Relaxed structures: CaWO4

The amount of Mn in CaWO4 was varied, by putting it in place of one W atom in cells of 48 and 24 atoms. In each cell the atoms and the lattice relaxed.

Mn substituting for W in CaWO4 (I41/a), 12.5% Mn, spin-polarized, relaxed in HSE06:
{"group": "I-4", "cell": {"a": 7.408, "c": 22.92}, "sites": [["Ca", "4e", 0, 0, 0.2478], ["Ca", "4f", 0, 0.5, 0], ["Ca", "8g", 0.2481, 0.2505, 0.8751], ["Mn", "2d", 0, 0.5, 0.75], ["O", "8g", 0.0398, 0.6808, 0.7113], ["O", "8g", 0.0452, 0.1962, 0.9577], ["O", "8g", 0.0459, 0.1956, 0.4575], ["O", "8g", 0.049, 0.6948, 0.2074], ["O", "8g", 0.0526, 0.8039, 0.835], ["O", "8g", 0.0533, 0.2965, 0.583], ["O", "8g", 0.0535, 0.2988, 0.0823], ["O", "8g", 0.0578, 0.7985, 0.3314], ["W", "2a", 0, 0, 0], ["W", "2b", 0, 0, 0.5], ["W", "2c", 0, 0.5, 0.25], ["W", "8g", 0.249, 0.2494, 0.1247]]}

Mn substituting for W in CaWO4 (I41/a), 12.5% Mn, spin-polarized, relaxed in PBEsol:
{"group": "I-4", "cell": {"a": 7.354, "c": 22.616}, "sites": [["Ca", "4e", 0, 0, 0.2479], ["Ca", "4f", 0, 0.5, 0.5], ["Ca", "8g", 0.2484, 0.2512, 0.8749], ["Mn", "2d", 0, 0.5, 0.75], ["O", "8g", 0.0381, 0.6848, 0.7103], ["O", "8g", 0.0425, 0.1995, 0.9567], ["O", "8g", 0.0431, 0.1988, 0.4564], ["O", "8g", 0.0473, 0.698, 0.2065], ["O", "8g", 0.0493, 0.2966, 0.0813], ["O", "8g", 0.0497, 0.8022, 0.8343], ["O", "8g", 0.05, 0.2944, 0.582], ["O", "8g", 0.0549, 0.7966, 0.3305], ["W", "2a", 0, 0, 0], ["W", "2b", 0, 0, 0.5], ["W", "2c", 0, 0.5, 0.25], ["W", "8g", 0.2486, 0.2494, 0.1244]]}

Mn substituting for W in CaWO4 (I41/a), 12.5% Mn, spin-polarized, relaxed in r2SCAN:
{"group": "I-4", "cell": {"a": 7.381, "c": 22.781}, "sites": [["Ca", "4e", 0, 0, 0.248], ["Ca", "4f", 0, 0.5, 0.5], ["Ca", "8g", 0.2485, 0.2511, 0.8749], ["Mn", "2d", 0, 0.5, 0.75], ["O", "8g", 0.0389, 0.6836, 0.7107], ["O", "8g", 0.0439, 0.1982, 0.9572], ["O", "8g", 0.0444, 0.1976, 0.457], ["O", "8g", 0.0476, 0.6968, 0.207], ["O", "8g", 0.0507, 0.8025, 0.8345], ["O", "8g", 0.0511, 0.2974, 0.0819], ["O", "8g", 0.0515, 0.2952, 0.5825], ["O", "8g", 0.0557, 0.7974, 0.331], ["W", "2a", 0, 0, 0], ["W", "2b", 0, 0, 0.5], ["W", "2c", 0, 0.5, 0.25], ["W", "8g", 0.2488, 0.2494, 0.1247]]}

Mn substituting for W in CaWO4 (I41/a), 12.5% Mn, spin-polarized, relaxed in r2SCAN+rVV10:
{"group": "I-4", "cell": {"a": 7.346, "c": 22.625}, "sites": [["Ca", "4e", 0, 0, 0.2481], ["Ca", "4f", 0, 0.5, 0.5001], ["Ca", "8g", 0.2486, 0.7486, 0.6251], ["Mn", "2d", 0, 0.5, 0.75], ["O", "8g", 0.0383, 0.6846, 0.7104], ["O", "8g", 0.0425, 0.1994, 0.9569], ["O", "8g", 0.043, 0.1988, 0.4566], ["O", "8g", 0.0467, 0.698, 0.2067], ["O", "8g", 0.0494, 0.2963, 0.0816], ["O", "8g", 0.0499, 0.8016, 0.8343], ["O", "8g", 0.0503, 0.2941, 0.5822], ["O", "8g", 0.0546, 0.7965, 0.3307], ["W", "2a", 0, 0, 0], ["W", "2b", 0, 0, 0.5], ["W", "2c", 0, 0.5, 0.25], ["W", "8g", 0.2486, 0.2494, 0.1245]]}

Mn substituting for W in CaWO4 (I41/a), 12.5% Mn, spin-polarized, relaxed in HISS:
{"group": "I-4", "cell": {"a": 7.378, "c": 22.717}, "sites": [["Ca", "4e", 0, 0, 0.2478], ["Ca", "4f", 0, 0.5, 0.5001], ["Ca", "8g", 0.2481, 0.2506, 0.8751], ["Mn", "2d", 0, 0.5, 0.75], ["O", "8g", 0.0384, 0.6801, 0.7112], ["O", "8g", 0.0433, 0.1963, 0.9575], ["O", "8g", 0.0441, 0.1957, 0.4572], ["O", "8g", 0.0473, 0.6949, 0.2072], ["O", "8g", 0.0528, 0.8029, 0.8349], ["O", "8g", 0.053, 0.2973, 0.082], ["O", "8g", 0.0533, 0.2949, 0.5828], ["O", "8g", 0.0578, 0.797, 0.3312], ["W", "2a", 0, 0, 0], ["W", "2b", 0, 0, 0.5], ["W", "2c", 0, 0.5, 0.25], ["W", "8g", 0.2486, 0.2495, 0.1246]]}

Mn substituting for W in CaWO4 (I41/a), 25% Mn, spin-polarized, relaxed in HSE06:
24
Lattice="-2.6056 2.6056 -5.7582 2.6056 -2.6056 -5.7582 -5.2134 -5.2133 0" pbc="T T T"
O -1.279 -1.858 -10.615
O -3.881 -3.344 -10.502
W -2.607 -5.213 -8.617
Ca -5.213 -2.607 -8.586
O -1.869 -1.156 -7.773
O -3.37 -3.939 -7.639
O -0.751 -3.943 -6.751
O 0.75 -1.269 -6.751
O -5.952 -3.884 -6.679
O -4.474 -1.331 -6.679
W -5.218 -5.205 -5.757
Ca -2.607 -2.587 -5.755
W -5.207 -0.009 -5.757
Ca -2.605 2.586 -5.755
O -1.328 -0.749 -4.857
O -3.939 -4.476 -4.744
O -6.488 -3.37 -3.835
O -1.153 -3.344 -3.791
O 1.152 -1.868 -3.791
O -3.937 -1.845 -3.835
Mn -0.001 -2.606 -2.9
Ca -2.606 -0.001 -2.931
O -0.737 -1.45 -2.015
O -4.45 -3.881 -1.881

Mn substituting for W in CaWO4 (I41/a), 25% Mn, spin-polarized, relaxed in PBEsol:
24
Lattice="-2.5867 2.5864 -5.6832 2.5867 -2.5864 -5.6832 -5.1784 -5.1776 0" pbc="T T T"
O -1.262 -1.823 -10.46
O -3.864 -3.35 -10.343
W -2.59 -5.176 -8.505
Ca -5.177 -2.59 -8.476
O -1.828 -1.16 -7.652
O -3.375 -3.907 -7.516
O -0.77 -3.909 -6.685
O 0.768 -1.266 -6.685
O -5.938 -3.847 -6.609
O -4.416 -1.333 -6.609
W -5.183 -5.166 -5.681
Ca -2.583 -2.573 -5.679
W -5.172 -0.014 -5.681
Ca -2.593 2.571 -5.679
O -1.327 -0.765 -4.777
O -3.903 -4.416 -4.66
O -6.449 -3.374 -3.807
O -1.156 -3.351 -3.766
O -3.905 -1.806 -3.807
O 1.153 -1.824 -3.766
Mn -0.001 -2.588 -2.863
Ca -2.588 -0.001 -2.889
O -0.762 -1.428 -1.968
O -4.393 -3.859 -1.833

Mn substituting for W in CaWO4 (I41/a), 25% Mn, spin-polarized, relaxed in r2SCAN:
24
Lattice="-2.5967 2.5968 -5.7217 2.5967 -2.5968 -5.7217 -5.1957 -5.196 0" pbc="T T T"
O -1.273 -1.837 -10.535
O -3.874 -3.351 -10.427
W -2.598 -5.195 -8.565
Ca -5.195 -2.599 -8.536
O -1.846 -1.164 -7.707
O -3.376 -3.923 -7.581
O -0.763 -3.925 -6.719
O 0.762 -1.27 -6.719
O -5.951 -3.867 -6.648
O -4.439 -1.33 -6.648
W -5.201 -5.186 -5.721
Ca -2.591 -2.583 -5.719
W -5.189 -0.011 -5.721
Ca -2.603 2.582 -5.719
O -1.325 -0.761 -4.814
O -3.92 -4.443 -4.706
O -6.469 -3.375 -3.825
O -1.16 -3.35 -3.778
O -3.921 -1.822 -3.825
O 1.159 -1.844 -3.778
Mn -0.001 -2.597 -2.879
Ca -2.597 -0.001 -2.907
O -0.752 -1.434 -1.986
O -4.417 -3.871 -1.859

Mn substituting for W in CaWO4 (I41/a), 25% Mn, spin-polarized, relaxed in r2SCAN+rVV10:
24
Lattice="-2.5841 2.585 -5.6827 2.5841 -2.585 -5.6827 -5.1706 -5.1724 0" pbc="T T T"
O -1.267 -1.822 -10.458
O -3.859 -3.349 -10.349
W -2.586 -5.172 -8.506
Ca -5.17 -2.587 -8.48
O -1.828 -1.159 -7.649
O -3.372 -3.906 -7.52
O -0.769 -3.906 -6.68
O 0.767 -1.265 -6.68
O -5.933 -3.846 -6.608
O -4.407 -1.327 -6.608
W -5.175 -5.16 -5.682
Ca -2.575 -2.573 -5.679
W -5.165 -0.014 -5.682
Ca -2.594 2.572 -5.679
O -1.319 -0.765 -4.775
O -3.897 -4.41 -4.667
O -6.438 -3.371 -3.806
O -1.155 -3.345 -3.76
O -3.902 -1.803 -3.806
O 1.154 -1.827 -3.76
Mn -0.001 -2.586 -2.859
Ca -2.585 -0.001 -2.886
O -0.758 -1.427 -1.966
O -4.384 -3.852 -1.838

Mn substituting for W in CaWO4 (I41/a), 25% Mn, spin-polarized, relaxed in HISS:
24
Lattice="-2.595 2.5956 -5.7082 2.595 -2.5956 -5.7082 -5.1914 -5.1925 0" pbc="T T T"
O -1.279 -1.847 -10.523
O -3.86 -3.34 -10.404
W -2.596 -5.192 -8.539
Ca -5.191 -2.597 -8.511
O -1.859 -1.141 -7.707
O -3.366 -3.931 -7.564
O -0.755 -3.935 -6.696
O 0.754 -1.256 -6.696
O -5.933 -3.872 -6.624
O -4.449 -1.322 -6.624
W -5.195 -5.181 -5.707
Ca -2.595 -2.577 -5.704
W -5.187 -0.012 -5.707
Ca -2.595 2.576 -5.704
O -1.317 -0.749 -4.815
O -3.927 -4.449 -4.696
O -6.452 -3.365 -3.805
O -1.137 -3.334 -3.764
O 1.137 -1.858 -3.764
O -3.93 -1.828 -3.805
Mn 0 -2.596 -2.878
Ca -2.595 0 -2.905
O -0.737 -1.455 -1.999
O -4.421 -3.857 -1.856
